Relaxed structures: Co5Pt3Pd2

In Co5Pt3Pd2, the spins of the Co atoms were started parallel, alternating in sign from one plane of Co to the next, or absent. Indices refer to the conventional cell of the ordered crystal (P2/m). On the tetragonal axes of the simpler crystal in which Pd and Pt aren't told apart, (010) is of the type {100}. The atoms, the lattice and the sizes of the moments relaxed in each state.

Co5Pt3Pd2 (P2/m), spins alternating (010) planes, relaxed in PBEsol (VASP):
{"group": "P2/m", "cell": {"a": 6.443, "b": 2.65, "c": 7.689, "beta": 103.7}, "sites": [["Co", "1a", 0, 0, 0], ["Co", "2m", 0.1984, 0, 0.5987], ["Co", "2m", 0.3993, 0, 0.2007], ["Pd", "2n", 0.302, 0.5, 0.9005], ["Pt", "1h", 0.5, 0.5, 0.5], ["Pt", "2n", 0.0983, 0.5, 0.2978]]}

Co5Pt3Pd2 (P2/m), no spin, relaxed in PBEsol (VASP):
{"group": "P2/m", "cell": {"a": 6.372, "b": 2.639, "c": 7.624, "beta": 103.95}, "sites": [["Co", "1a", 0, 0, 0], ["Co", "2m", 0.1969, 0, 0.5976], ["Co", "2m", 0.3997, 0, 0.2022], ["Pd", "2n", 0.3023, 0.5, 0.9005], ["Pt", "1h", 0.5, 0.5, 0.5], ["Pt", "2n", 0.0983, 0.5, 0.2969]]}
